Relaxed structures from a DFT study of interstitial Cr in HfO2 (Pca21)

They can include metastable forms and reference structures, such as a clean host or a free molecule. Learned potentials proposed many of the starting structures, and made any amorphous part.

A periodic cell (CrHf32O64, charge +1, net moment 3 μB), relaxed in HSE06:
97
Lattice="10.4923 0 0 5.2462 -10.0601 0 5.2462 0 -10.1175" pbc="T T T"
Hf 10.665 -8.872 -10.08
Hf 16.178 -8.876 -10.085
Hf 18.565 -6.163 -10.116
Hf 15.929 -3.851 -10.114
Hf 10.658 -3.821 -10.111
Hf 8.024 -1.237 -10.059
Hf 13.332 -1.181 -10.111
Cr 13.744 -8.559 -9.905
O 14.637 -9.922 -8.86
O 11.891 -5.198 -8.85
O 17.145 -5.226 -8.857
O 9.281 -4.826 -8.852
O 14.514 -4.841 -8.856
O 19.805 -9.871 -8.832
O 6.637 -0.269 -8.774
O 11.998 -0.182 -8.823
O 13.773 -7.28 -8.398
O 11.164 -7.898 -8.268
O 16.499 -7.878 -8.295
O 8.58 -7.192 -8.318
O 5.956 -2.882 -8.298
O 11.209 -2.844 -8.309
O 8.589 -2.203 -8.293
O 13.836 -2.187 -8.302
Hf 10.309 -6.196 -7.577
Hf 15.567 -6.208 -7.604
Hf 7.693 -3.875 -7.574
Hf 12.935 -3.845 -7.567
Hf 5.068 -1.201 -7.568
Hf 10.343 -1.187 -7.556
Hf 18.246 -8.876 -7.538
Hf 12.836 -8.917 -7.444
O 9.074 -9.896 -6.288
O 14.299 -9.903 -6.313
O 6.442 -5.246 -6.331
O 11.703 -5.224 -6.319
O 14.328 -4.856 -6.336
O 9.076 -4.849 -6.318
O 6.413 -0.197 -6.262
O 11.697 -0.186 -6.318
O 14.985 -7.236 -5.858
O 9.761 -7.216 -5.792
O 7.158 -2.877 -5.766
O 12.397 -2.867 -5.777
O 4.521 -2.197 -5.768
O 9.782 -2.182 -5.764
O 7.159 -7.903 -5.746
O 12.364 -7.879 -5.722
Hf 15.881 -8.889 -5.084
Hf 5.41 -3.87 -5.06
Hf 10.624 -8.881 -5.002
Hf 8.036 -6.204 -5.047
Hf 13.286 -6.188 -5.049
Hf 10.649 -3.868 -5.042
Hf 8.03 -1.196 -5.029
Hf 13.279 -1.202 -5.043
O 9.251 -9.875 -3.763
O 14.523 -9.868 -3.793
O 6.646 -5.213 -3.794
O 11.894 -5.225 -3.793
O 9.266 -4.843 -3.793
O 14.518 -4.841 -3.8
O 6.645 -0.189 -3.778
O 11.873 -0.21 -3.806
O 5.937 -7.879 -3.302
O 8.596 -7.209 -3.267
O 13.845 -7.199 -3.274
O 5.947 -2.833 -3.256
O 11.2 -7.898 -3.217
O 11.195 -2.858 -3.243
O 3.329 -2.17 -3.238
O 8.583 -2.148 -3.228
Hf 7.651 -8.888 -2.623
Hf 12.982 -8.894 -2.556
Hf 7.687 -3.825 -2.55
Hf 5.082 -6.201 -2.522
Hf 10.33 -6.209 -2.515
Hf 12.937 -3.863 -2.537
Hf 5.073 -1.17 -2.508
Hf 10.338 -1.158 -2.51
O 14.352 -9.848 -1.254
O 6.457 -5.153 -1.282
O 11.721 -5.213 -1.265
O 3.852 -4.815 -1.271
O 9.115 -4.759 -1.292
O 6.518 -0.218 -1.268
O 9.018 -9.819 -1.238
O 1.216 -0.131 -1.248
O 7.117 -7.717 -0.866
O 12.494 -7.839 -0.782
O 4.572 -7.175 -0.709
O 9.811 -7.154 -0.682
O 1.917 -2.864 -0.73
O 7.181 -2.855 -0.707
O 4.543 -2.137 -0.715
O 9.828 -2.144 -0.697
Hf 8.023 -6.004 -0.048

A periodic cell (CrHf32O64, charge +3, net moment 3 μB), relaxed in HSE06:
97
Lattice="10.4923 0 0 5.2462 -10.0601 0 5.2462 0 -10.1175" pbc="T T T"
Hf 10.681 -8.871 -10.071
Hf 10.666 -3.818 -10.116
Hf 8.027 -1.351 -10.107
Hf 13.426 -1.223 -10.067
Hf 16.456 -8.85 -9.979
Cr 13.818 -8.684 -9.929
O 14.969 -9.947 -9.005
O 12.482 -9.776 -9.045
O 14.976 -0.094 -8.883
O 17.649 -10.012 -8.806
O 11.874 -5.184 -8.822
O 17.146 -5.193 -8.833
O 14.504 -4.871 -8.844
O 9.274 -4.793 -8.831
O 13.794 -7.326 -8.509
O 8.617 -7.231 -8.422
O 6.041 -2.765 -8.443
O 11.232 -2.782 -8.359
O 13.855 -2.264 -8.273
O 8.572 -2.16 -8.304
O 11.188 -7.84 -8.236
O 16.563 -7.798 -8.211
Hf 10.263 -6.195 -7.576
Hf 15.55 -6.184 -7.582
Hf 7.684 -3.862 -7.573
Hf 12.892 -3.856 -7.534
Hf 10.314 -1.214 -7.524
Hf 5.049 -1.356 -7.418
Hf 12.888 -8.681 -7.251
Hf 18.296 -8.703 -7.317
O 14.249 -9.943 -6.351
O 6.39 -0.125 -6.379
O 9.019 -9.985 -6.274
O 6.398 -5.238 -6.302
O 11.637 -5.237 -6.292
O 9.017 -4.87 -6.285
O 14.295 -4.873 -6.311
O 11.631 -0.139 -6.329
O 14.751 -7.365 -6.003
O 9.539 -7.366 -5.927
O 7.013 -2.813 -5.865
O 12.306 -2.868 -5.794
O 9.693 -2.229 -5.801
O 4.422 -2.259 -5.685
O 12.194 -7.806 -5.603
O 17.494 -7.839 -5.644
Hf 15.79 -8.904 -5.07
Hf 7.971 -1.218 -5.064
Hf 10.53 -8.929 -5.007
Hf 7.993 -6.178 -4.981
Hf 13.235 -6.153 -4.997
Hf 5.376 -3.897 -4.995
Hf 10.588 -3.88 -5.015
Hf 13.185 -1.234 -5.011
O 9.173 -9.896 -3.763
O 14.439 -9.894 -3.816
O 11.829 -5.26 -3.76
O 6.612 -5.209 -3.756
O 9.248 -4.894 -3.76
O 14.466 -4.86 -3.783
O 6.564 -0.236 -3.827
O 11.786 -0.224 -3.823
O 5.879 -7.907 -3.255
O 8.564 -7.245 -3.253
O 13.832 -7.234 -3.31
O 11.175 -2.862 -3.273
O 8.546 -2.195 -3.306
O 11.133 -7.965 -3.207
O 5.926 -2.857 -3.224
O 3.285 -2.18 -3.216
Hf 7.597 -8.935 -2.636
Hf 12.945 -8.933 -2.593
Hf 10.312 -6.282 -2.49
Hf 5.045 -6.224 -2.497
Hf 12.897 -3.876 -2.543
Hf 7.683 -3.824 -2.506
Hf 5.042 -1.173 -2.503
Hf 10.285 -1.172 -2.526
O 8.894 -9.904 -1.265
O 6.448 -5.191 -1.255
O 9.096 -4.881 -1.269
O 3.84 -4.808 -1.273
O 1.139 -0.178 -1.264
O 14.315 -9.857 -1.25
O 11.68 -5.26 -1.245
O 6.505 -0.227 -1.248
O 12.547 -7.773 -0.874
O 7.21 -7.797 -0.783
O 12.377 -2.925 -0.765
O 9.781 -2.251 -0.805
O 4.606 -7.154 -0.699
O 7.19 -2.876 -0.693
O 4.52 -2.175 -0.739
O 9.794 -7.379 -0.611
Hf 13.333 -6.121 -0.007
Hf 7.967 -6 -0.011
Hf 10.661 -3.89 -0.013

A periodic cell (CrHf32O64, charge +3, net moment 3 μB), relaxed in DD-RSH-CAM:
97
Lattice="10.4923 0 0 5.2462 -10.0601 0 5.2462 0 -10.1175" pbc="T T T"
Hf 10.683 -8.87 -10.068
Hf 18.58 -6.124 -10.114
Hf 13.206 -6.004 -10.114
Hf 10.664 -3.812 -10.104
Hf 8.025 -1.36 -10.104
Hf 13.431 -1.228 -10.061
Hf 16.473 -8.846 -9.969
Cr 13.821 -8.691 -9.937
O 12.487 -9.775 -9.053
O 14.983 -9.943 -9.01
O 14.988 -0.107 -8.89
O 17.667 -10 -8.807
O 11.883 -5.167 -8.817
O 17.157 -5.177 -8.83
O 14.512 -4.889 -8.842
O 9.282 -4.805 -8.825
O 13.8 -7.341 -8.517
O 8.628 -7.239 -8.425
O 6.051 -2.755 -8.449
O 11.241 -2.767 -8.364
O 13.869 -2.278 -8.284
O 8.586 -2.169 -8.315
O 11.197 -7.832 -8.245
O 16.575 -7.784 -8.216
Hf 10.265 -6.199 -7.566
Hf 15.553 -6.184 -7.57
Hf 7.685 -3.857 -7.564
Hf 12.891 -3.849 -7.521
Hf 10.31 -1.21 -7.519
Hf 5.051 -1.356 -7.416
Hf 12.886 -8.682 -7.254
Hf 18.295 -8.696 -7.306
O 14.237 -9.95 -6.35
O 6.383 -0.115 -6.378
O 9.01 -9.994 -6.273
O 6.387 -5.222 -6.296
O 11.626 -5.223 -6.285
O 9.006 -4.882 -6.28
O 14.28 -4.885 -6.305
O 11.621 -0.125 -6.329
O 14.74 -7.373 -6.013
O 9.524 -7.376 -5.937
O 6.999 -2.802 -5.874
O 12.292 -2.855 -5.801
O 9.679 -2.238 -5.813
O 17.48 -7.827 -5.65
O 4.407 -2.271 -5.701
O 12.181 -7.795 -5.622
Hf 15.785 -8.899 -5.064
Hf 7.968 -1.222 -5.057
Hf 10.529 -8.925 -5.002
Hf 7.99 -6.181 -4.97
Hf 13.228 -6.158 -4.99
Hf 5.37 -3.892 -4.986
Hf 10.581 -3.875 -5.007
Hf 13.184 -1.238 -5.004
O 9.178 -9.905 -3.761
O 14.442 -9.903 -3.814
O 6.62 -5.197 -3.752
O 11.838 -5.248 -3.756
O 9.255 -4.905 -3.754
O 14.472 -4.871 -3.779
O 6.57 -0.224 -3.827
O 11.792 -0.212 -3.826
O 5.89 -7.897 -3.262
O 8.575 -7.255 -3.262
O 13.843 -7.243 -3.32
O 11.186 -2.853 -3.284
O 8.556 -2.209 -3.317
O 11.146 -7.952 -3.221
O 5.936 -2.845 -3.232
O 3.297 -2.192 -3.228
Hf 7.598 -8.935 -2.633
Hf 12.948 -8.931 -2.587
Hf 10.316 -6.285 -2.48
Hf 5.049 -6.224 -2.49
Hf 12.9 -3.875 -2.536
Hf 7.686 -3.823 -2.496
Hf 5.045 -1.173 -2.497
Hf 10.288 -1.173 -2.522
O 8.874 -9.923 -1.268
O 14.307 -9.872 -1.252
O 9.086 -4.899 -1.262
O 3.832 -4.82 -1.268
O 1.126 -0.165 -1.269
O 6.443 -5.182 -1.244
O 11.674 -5.249 -1.24
O 6.497 -0.209 -1.249
O 12.545 -7.766 -0.878
O 7.214 -7.797 -0.782
O 12.364 -2.916 -0.775
O 9.771 -2.262 -0.816
O 4.602 -7.163 -0.707
O 7.18 -2.867 -0.7
O 4.51 -2.183 -0.749
O 9.802 -7.402 -0.622
Hf 10.658 -3.889 -0.004

A periodic cell (CrHf32O64, charge +5, atomic moments summing to 0.9 μB), relaxed in r2SCAN:
97
Lattice="10.4923 0 0 5.2462 -10.0601 0 5.2462 0 -10.1175" pbc="T T T"
Hf 13.343 -6.211 -10.07
Hf 10.68 -3.813 -10.06
Hf 13.332 -1.178 -10.065
O 14.547 -4.793 -8.857
O 14.574 -9.868 -8.818
O 20.027 -9.932 -8.812
O 17.218 -5.282 -8.819
O 11.949 -5.192 -8.811
O 9.307 -4.98 -8.836
O 6.771 -0.193 -8.835
O 11.896 -0.207 -8.809
O 16.304 -7.715 -8.49
O 8.62 -2.317 -8.455
O 6.035 -2.954 -8.409
O 11.08 -7.856 -8.316
O 13.758 -7.15 -8.281
O 11.195 -2.861 -8.279
O 13.916 -2.152 -8.3
O 8.561 -7.586 -8.229
Hf 15.513 -6.081 -7.577
Hf 7.724 -3.915 -7.599
Hf 12.961 -3.777 -7.577
Hf 12.927 -8.865 -7.529
Hf 10.483 -5.999 -7.546
Hf 5.206 -1.426 -7.546
Hf 10.123 -1.269 -7.501
Hf 17.41 -8.858 -7.354
Cr 9.622 -8.732 -7.431
O 11.013 -9.678 -6.565
O 8.59 -9.831 -6.485
O 8.489 -0.18 -6.369
O 6.456 -5.15 -6.282
O 11.751 -5.142 -6.262
O 9.105 -4.924 -6.314
O 14.334 -4.768 -6.285
O 16.297 -9.997 -6.207
O 9.748 -7.386 -6.047
O 6.974 -2.654 -6.042
O 14.983 -7.244 -5.913
O 12.348 -2.721 -5.857
O 9.67 -2.331 -5.761
O 4.508 -2.113 -5.768
O 12.381 -7.793 -5.724
O 7.014 -7.758 -5.638
Hf 8.05 -6.159 -5.014
Hf 13.368 -6.189 -5.036
Hf 5.432 -3.829 -5.032
Hf 10.726 -3.834 -4.978
Hf 13.282 -1.253 -4.898
Hf 8.016 -1.398 -4.84
Hf 10.712 -8.616 -4.681
Hf 15.775 -8.623 -4.656
O 6.728 -0.07 -3.867
O 9.381 -9.948 -3.834
O 9.341 -4.874 -3.77
O 11.999 -0.069 -3.786
O 14.59 -10.006 -3.728
O 6.738 -5.188 -3.749
O 12.003 -5.212 -3.749
O 14.623 -4.866 -3.74
O 8.95 -7.396 -3.531
O 14.163 -7.411 -3.438
O 6.208 -2.718 -3.423
O 11.378 -2.791 -3.318
O 3.482 -2.249 -3.278
O 6.192 -7.77 -3.052
O 11.488 -7.755 -3.074
O 8.756 -2.29 -3.145
Hf 7.861 -8.885 -2.518
Hf 13.098 -8.932 -2.464
Hf 10.393 -6.146 -2.458
Hf 13.04 -3.875 -2.482
Hf 5.183 -1.198 -2.536
Hf 10.437 -1.228 -2.46
Hf 5.149 -6.144 -2.41
Hf 7.766 -3.881 -2.43
O 9.201 -9.895 -1.285
O 1.359 -0.21 -1.291
O 6.578 -0.23 -1.297
O 14.454 -9.885 -1.193
O 11.799 -5.255 -1.23
O 6.512 -5.188 -1.198
O 3.871 -4.881 -1.22
O 9.163 -4.859 -1.249
O 9.778 -7.251 -0.809
O 1.942 -2.842 -0.779
O 4.594 -2.211 -0.811
O 7.255 -7.902 -0.673
O 12.485 -7.947 -0.678
O 4.562 -7.242 -0.706
O 7.201 -2.845 -0.675
O 9.837 -2.182 -0.686
Hf 5.557 -8.931 -0.107
Hf 10.682 -8.935 -0.063
Hf 13.291 -6.246 -0.008
Hf 10.727 -3.87 -0.028
Hf 2.857 -1.175 -0.006
